Computed properties of Mg3TiRh4 (R-3m)

The starting structure is a calculated one from the Alexandria database (agm005917579).

How was it computed?
Structure relaxed by r2SCAN in our DFT code. Relaxed separately: PBEsol (our DFT code) and the machine-learned potential PET-OMAD-S.

Computing times, on virtual CPUs of a shared AMD EPYC server
Method | k-points | One run
r2SCAN (our DFT code) | 9×9×9 | 66 s on 1 CPU
r2SCAN (VASP) | 9×9×9 | not given
PBEsol (our DFT code) | 9×9×9 | 36 s on 1 CPU
mBEEF (VASP) | 9×9×9 | not given
r2SCAN (our DFT code, second run) | 9×9×9 | 74 s on 1 CPU
HSE06 (our DFT code) | 9×9×9 | 1.7 min on 12 CPUs
PET-OMAD-S | n/a | under 1 s on 1 CPU
One run is the wall time to compute the 8-atom cell from scratch, at fixed geometry with those k-points, plus any analysis of its bands, orbitals and charges, which differs between methods.

The density of states is a broadened average over interpolated bands, and can be 20% or more from the value at the Fermi level itself.

Where are the atoms?
The crystal is trigonal (R-3m). Its primitive cell in JSON:
{"lattice_angstrom": [[2.1826, 3.7804, 0.0], [-2.1826, 3.7804, 0.0], [0.0, -2.5203, 7.084]], "species": ["Mg", "Mg", "Mg", "Ti", "Rh", "Rh", "Rh", "Rh"], "fractional": [[0.0, 0.0, 0.0], [0.2522, 0.2522, 0.7565], [0.7478, 0.7478, 0.2435], [0.5, 0.5, 0.5], [0.1275, 0.1275, 0.3824], [0.8725, 0.8725, 0.6176], [0.3787, 0.3787, 0.1362], [0.6213, 0.6213, 0.8638]]}

What is known of its stability?
At 0 K, PBEsol finds no imaginary vibration at the zone centre.

What does the calculation predict?
Property | r2SCAN | PBEsol | PET-OMAD-S
Formation energy (eV/atom) | −0.689 | −0.606 | −0.617
Volume per atom (Å³) | 14.61 | 14.46 | 14.43
Bulk modulus (GPa) | n/a | 150 | 140
Density of states at E_F (states/eV per atom) | 0.39 | 0.41 | n/a
Shear modulus (GPa) | n/a | 72 | 70
Debye temperature from elasticity (K) | n/a | 418 | 412
Highest phonon at Γ (cm⁻¹) | n/a | 330 | 326

It has no band gap in r2SCAN. It has none in HSE06 either.